Relaxed structures: W2S3Te

A uniaxial stress strained W2S3Te along [100]. Positive strain is tensile. Indices refer to the conventional cell of the ordered crystal (Imm2). The atoms and the rest of the lattice relaxed, so that the only stress is the imposed one.

W2S3Te (Imm2), -0.5% uniaxial strain along [100], relaxed in PBE+D3(BJ) (VASP):
{"group": "Imm2", "cell": {"a": 3.218, "b": 25.844, "c": 5.565}, "sites": [["S", "4d", 0, 0.06, 0.3327], ["S", "4d", 0, 0.1913, 0.667], ["S", "4d", 0, 0.4397, 0.3305], ["Te", "4d", 0, 0.3265, 0.6693], ["W", "2a", 0, 0, 0.6657], ["W", "2b", 0, 0.5, 0.6645], ["W", "4d", 0, 0.2503, 0.3353]]}

W2S3Te (Imm2), +0.5% uniaxial strain along [100], relaxed in PBE+D3(BJ) (VASP):
{"group": "Imm2", "cell": {"a": 3.251, "b": 25.808, "c": 5.554}, "sites": [["S", "4d", 0, 0.0599, 0.6683], ["S", "4d", 0, 0.1915, 0.3319], ["S", "4d", 0, 0.4397, 0.6705], ["Te", "4d", 0, 0.3264, 0.3296], ["W", "2a", 0, 0, 0.3346], ["W", "2b", 0, 0.5, 0.3359], ["W", "4d", 0, 0.2503, 0.6645]]}

W2S3Te (Imm2), +1% uniaxial strain along [100], relaxed in PBE+D3(BJ) (VASP):
{"group": "Imm2", "cell": {"a": 3.267, "b": 25.788, "c": 5.549}, "sites": [["S", "4d", 0, 0.0598, 0.6689], ["S", "4d", 0, 0.1915, 0.3313], ["S", "4d", 0, 0.4398, 0.671], ["Te", "4d", 0, 0.3263, 0.329], ["W", "2a", 0, 0, 0.3348], ["W", "2b", 0, 0.5, 0.3361], ["W", "4d", 0, 0.2503, 0.6643]]}

W2S3Te (Imm2), +1% uniaxial strain along [100], other dimensions held, relaxed in PBE+D3(BJ) (VASP):
{"group": "Imm2", "cell": {"a": 3.267, "b": 25.825, "c": 5.56}, "sites": [["S", "4d", 0, 0.0601, 0.6708], ["S", "4d", 0, 0.3083, 0.3315], ["S", "4d", 0, 0.4403, 0.6687], ["Te", "4d", 0, 0.1738, 0.3292], ["W", "2a", 0, 0, 0.336], ["W", "2b", 0, 0.5, 0.3347], ["W", "4d", 0, 0.2497, 0.6644]]}
